Relaxed structures: Hf2ZrSiO8

Biaxial strain was applied to Hf2ZrSiO8 in the (001) plane. Positive strain is tensile. Indices refer to the conventional cell of the ordered crystal (I-4m2). The atoms and the rest of the lattice relaxed, so that the only stress is the imposed one.

Hf2ZrSiO8 (I-4m2), -1.5% biaxial strain in the (001) plane, relaxed in PBEsol (GPAW) (doubtful):
{"group": "I-4m2", "cell": {"a": 6.622, "c": 6.449}, "sites": [["Hf", "2a", 0, 0, 0], ["Hf", "2c", 0, 0.5, 0.25], ["O", "8i", 0, 0.1951, 0.2817], ["O", "8i", 0, 0.3163, 0.9235], ["Si", "2d", 0, 0.5, 0.75], ["Zr", "2b", 0, 0, 0.5]]}

Hf2ZrSiO8 (I-4m2), -1.5% biaxial strain in the (001) plane, relaxed in r2SCAN (VASP):
{"group": "I-4m2", "cell": {"a": 6.591, "c": 6.48}, "sites": [["Hf", "2a", 0, 0, 0], ["Hf", "2c", 0, 0.5, 0.25], ["O", "8i", 0, 0.1966, 0.2803], ["O", "8i", 0, 0.3159, 0.9198], ["Si", "2d", 0, 0.5, 0.75], ["Zr", "2b", 0, 0, 0.5]]}

Hf2ZrSiO8 (I-4m2), -0.75% biaxial strain in the (001) plane, relaxed in PBEsol (GPAW) (doubtful):
{"group": "I-4m2", "cell": {"a": 6.673, "c": 6.415}, "sites": [["Hf", "2a", 0, 0, 0], ["Hf", "2c", 0, 0.5, 0.25], ["O", "8i", 0, 0.1956, 0.2818], ["O", "8i", 0, 0.3167, 0.9237], ["Si", "2d", 0, 0.5, 0.75], ["Zr", "2b", 0, 0, 0.5]]}

Hf2ZrSiO8 (I-4m2), -0.75% biaxial strain in the (001) plane, relaxed in r2SCAN (VASP):
{"group": "I-4m2", "cell": {"a": 6.641, "c": 6.445}, "sites": [["Hf", "2a", 0, 0, 0], ["Hf", "2c", 0, 0.5, 0.25], ["O", "8i", 0, 0.197, 0.2804], ["O", "8i", 0, 0.3162, 0.92], ["Si", "2d", 0, 0.5, 0.75], ["Zr", "2b", 0, 0, 0.5]]}

Hf2ZrSiO8 (I-4m2), +0.75% biaxial strain in the (001) plane, relaxed in PBEsol (GPAW) (doubtful):
{"group": "I-4m2", "cell": {"a": 6.773, "c": 6.351}, "sites": [["Hf", "2a", 0, 0, 0], ["Hf", "2c", 0, 0.5, 0.25], ["O", "8i", 0, 0.1962, 0.2822], ["O", "8i", 0, 0.3176, 0.9241], ["Si", "2d", 0, 0.5, 0.75], ["Zr", "2b", 0, 0, 0.5]]}

Hf2ZrSiO8 (I-4m2), +0.75% biaxial strain in the (001) plane, relaxed in r2SCAN (VASP):
{"group": "I-4m2", "cell": {"a": 6.741, "c": 6.382}, "sites": [["Hf", "2a", 0, 0, 0], ["Hf", "2c", 0, 0.5, 0.25], ["O", "8i", 0, 0.1976, 0.2807], ["O", "8i", 0, 0.3172, 0.9203], ["Si", "2d", 0, 0.5, 0.75], ["Zr", "2b", 0, 0, 0.5]]}

Hf2ZrSiO8 (I-4m2), +1.5% biaxial strain in the (001) plane, relaxed in PBEsol (GPAW) (doubtful):
{"group": "I-4m2", "cell": {"a": 6.824, "c": 6.322}, "sites": [["Hf", "2a", 0, 0, 0], ["Hf", "2c", 0, 0.5, 0.25], ["O", "8i", 0, 0.1964, 0.2823], ["O", "8i", 0, 0.3182, 0.9243], ["Si", "2d", 0, 0.5, 0.75], ["Zr", "2b", 0, 0, 0.5]]}

Hf2ZrSiO8 (I-4m2), +1.5% biaxial strain in the (001) plane, relaxed in r2SCAN (VASP):
{"group": "I-4m2", "cell": {"a": 6.792, "c": 6.352}, "sites": [["Hf", "2a", 0, 0, 0], ["Hf", "2c", 0, 0.5, 0.25], ["O", "8i", 0, 0.1978, 0.2808], ["O", "8i", 0, 0.3179, 0.9206], ["Si", "2d", 0, 0.5, 0.75], ["Zr", "2b", 0, 0, 0.5]]}

Hf2ZrSiO8 (I-4m2), +1.5% biaxial strain in the (001) plane, other dimensions held, relaxed in PBEsol (GPAW) (doubtful):
{"group": "I-4m2", "cell": {"a": 6.824, "c": 6.382}, "sites": [["Hf", "2a", 0, 0, 0], ["Hf", "2c", 0, 0.5, 0.25], ["O", "8i", 0, 0.1961, 0.2824], ["O", "8i", 0, 0.3182, 0.924], ["Si", "2d", 0, 0.5, 0.75], ["Zr", "2b", 0, 0, 0.5]]}

Hf2ZrSiO8 (I-4m2), +1.5% biaxial strain in the (001) plane, other dimensions held, relaxed in r2SCAN (VASP):
{"group": "I-4m2", "cell": {"a": 6.792, "c": 6.413}, "sites": [["Hf", "2a", 0, 0, 0], ["Hf", "2c", 0, 0.5, 0.25], ["O", "8i", 0, 0.1976, 0.2811], ["O", "8i", 0, 0.3178, 0.9202], ["Si", "2d", 0, 0.5, 0.75], ["Zr", "2b", 0, 0, 0.5]]}
